Relaxed structures: LiBrF4

In LiBrF4, a fraction x of the Br atoms was replaced by Cl. Every composition used one cell of 12 atoms with 2 of these sites, and the atoms and the lattice relaxed.

LiBrF4 (I-4), relaxed in r2SCAN+D3(BJ)-ATM:
{"group": "I-4", "cell": {"a": 6.444, "c": 4.226}, "sites": [["Br", "2c", 0, 0.5, 0.25], ["F", "8g", 0.0925, 0.7815, 0.2516], ["Li", "2a", 0, 0, 0]]}

Li2BrClF8 (P-4), relaxed in PBEsol:
{"group": "P-4", "cell": {"a": 6.343, "c": 4.704}, "sites": [["Br", "1a", 0, 0, 0], ["Cl", "1d", 0.5, 0.5, 0.5], ["F", "4h", 0.0836, 0.7109, 0.0038], ["F", "4h", 0.2281, 0.412, 0.499], ["Li", "2g", 0, 0.5, 0.2613]]}

Li2BrClF8 (P-4), relaxed in r2SCAN+D3(BJ)-ATM (doubtful: it relaxed to a cell whose proportions differ from the given one's by over 8%):
{"group": "P-4", "cell": {"a": 6.47, "c": 4.019}, "sites": [["Br", "1a", 0, 0, 0], ["Cl", "1d", 0.5, 0.5, 0.5], ["F", "4h", 0.0717, 0.714, 0.9958], ["F", "4h", 0.2378, 0.402, 0.5044], ["Li", "2g", 0, 0.5, 0.2856]]}

LiClF4 (I-4), relaxed in r2SCAN:
{"group": "I-4", "cell": {"a": 6.088, "c": 4.665}, "sites": [["Cl", "2c", 0, 0.5, 0.25], ["F", "8g", 0.1018, 0.78, 0.25], ["Li", "2a", 0, 0, 0]]}

LiClF4 (I-4), relaxed in PBEsol:
{"group": "I-4", "cell": {"a": 6.151, "c": 4.86}, "sites": [["Cl", "2c", 0, 0.5, 0.25], ["F", "8g", 0.0923, 0.7796, 0.2481], ["Li", "2a", 0, 0, 0]]}

LiClF4 (I-4), relaxed in r2SCAN+D3(BJ)-ATM:
{"group": "I-4", "cell": {"a": 6.046, "c": 4.611}, "sites": [["Cl", "2c", 0, 0.5, 0.25], ["F", "8g", 0.1057, 0.7806, 0.251], ["Li", "2a", 0, 0, 0]]}
